Relaxed structures: LiZn2

In LiZn2, every Li atom was replaced by Na or Cd. Each began in the structure of LiZn2, and the atoms and the lattice relaxed within its symmetry.

LiZn2 (P6/mmm), relaxed in PBE+D3(BJ) (VASP):
{"group": "P6/mmm", "cell": {"a": 4.327, "c": 2.62}, "sites": [["Li", "1a", 0, 0, 0], ["Zn", "2d", "1/3", "2/3", 0.5]]}

LiZn2 (P6/mmm), relaxed in r2SCAN (GPAW):
{"group": "P6/mmm", "cell": {"a": 4.365, "c": 2.66}, "sites": [["Li", "1a", 0, 0, 0], ["Zn", "2d", "1/3", "2/3", 0.5]]}

LiZn2 (P6/mmm), relaxed in revPBE (SIESTA):
{"group": "P6/mmm", "cell": {"a": 4.454, "c": 2.716}, "sites": [["Li", "1a", 0, 0, 0], ["Zn", "2d", "1/3", "2/3", 0.5]]}

NaZn2 (P6/mmm), unstable to distortion according to a learned potential, relaxed in PBE+D3(BJ) (VASP):
{"group": "P6/mmm", "cell": {"a": 4.633, "c": 2.878}, "sites": [["Na", "1a", 0, 0, 0], ["Zn", "2d", "1/3", "2/3", 0.5]]}

NaZn2 (P6/mmm), unstable to distortion according to a learned potential, relaxed in r2SCAN (GPAW):
{"group": "P6/mmm", "cell": {"a": 4.588, "c": 3.053}, "sites": [["Na", "1a", 0, 0, 0], ["Zn", "2d", "1/3", "2/3", 0.5]]}

NaZn2 (P6/mmm), unstable to distortion according to a learned potential, relaxed in revPBE (SIESTA):
{"group": "P6/mmm", "cell": {"a": 4.714, "c": 3.03}, "sites": [["Na", "1a", 0, 0, 0], ["Zn", "2d", "1/3", "2/3", 0.5]]}

CdZn2 (P6/mmm), unstable to distortion according to a learned potential, relaxed in PBEsol (GPAW) (doubtful):
{"group": "P6/mmm", "cell": {"a": 4.357, "c": 3.069}, "sites": [["Cd", "1a", 0, 0, 0], ["Zn", "2d", "1/3", "2/3", 0.5]]}

CdZn2 (P6/mmm), unstable to distortion according to a learned potential, relaxed in r2SCAN (GPAW):
{"group": "P6/mmm", "cell": {"a": 4.368, "c": 3.151}, "sites": [["Cd", "1a", 0, 0, 0], ["Zn", "2d", "1/3", "2/3", 0.5]]}

CdZn2 (P6/mmm), unstable to distortion according to a learned potential, relaxed in revPBE (SIESTA):
{"group": "P6/mmm", "cell": {"a": 4.475, "c": 3.174}, "sites": [["Cd", "1a", 0, 0, 0], ["Zn", "2d", "1/3", "2/3", 0.5]]}
